Relaxed structures: LaAuSTe

Sheets with different numbers of (0001) layers were taken from layered LaAuSTe, stacked as in the bulk. Indices refer to the conventional cell of the ordered crystal (R-3m). Each sheet stands free in vacuum, and its atoms and in-plane lattice relaxed.

A sheet of LaAuSTe (R-3m), 1 layer, relaxed in rVV10 (our DFT code):
8
Lattice="4.7099 0 0 -2.3549 4.0789 0 0 0 21.6612" pbc="T T F"
Te 2.355 1.36 6.389
Au 0 2.719 6.779
La 0 0 8.893
S 0 2.719 9.804
S 0 0 11.857
La 0 2.719 12.769
Au 0 0 14.882
Te 2.355 1.36 15.273

A sheet of LaAuSTe (R-3m), 1 layer, relaxed in r2SCAN+D3(BJ) (VASP):
8
Lattice="4.64 0 0 -2.32 4.0184 0 0 0 21.6612" pbc="T T F"
Te 2.32 1.339 6.482
Au 0 2.679 6.819
La 0 0 8.911
S 0 2.679 9.814
S 0 0 11.847
La 0 2.679 12.75
Au 0 0 14.842
Te 2.32 1.339 15.179

A sheet of LaAuSTe (R-3m), 2 layers, relaxed in rVV10 (our DFT code):
16
Lattice="4.7226 0 0 -2.3613 4.0899 0 0 0 33.7721" pbc="T T F"
Te 2.361 1.363 6.378
Au 0 2.727 6.751
La 0 0 8.872
S 0 2.727 9.775
S 0 0 11.829
La 0 2.727 12.725
Au 0 0 14.92
Te 2.361 1.363 15.168
Te 0 0 18.604
Au 2.361 1.363 18.852
La 0 2.727 21.047
S 2.361 1.363 21.943
S 0 2.727 23.997
La 2.361 1.363 24.9
Au 0 2.727 27.021
Te 0 0 27.394

A sheet of LaAuSTe (R-3m), 2 layers, relaxed in r2SCAN+D3(BJ) (VASP):
16
Lattice="4.6496 0 0 -2.3248 4.0266 0 0 0 33.7721" pbc="T T F"
Te 2.325 1.342 6.549
Au 0 2.684 6.875
La 0 0 8.971
S 0 2.684 9.864
S 0 0 11.894
La 0 2.684 12.782
Au 0 0 14.989
Te 2.325 1.342 15.129
Te 0 0 18.643
Au 2.325 1.342 18.783
La 0 2.684 20.99
S 2.325 1.342 21.878
S 0 2.684 23.909
La 2.325 1.342 24.802
Au 0 2.684 26.897
Te 0 0 27.223
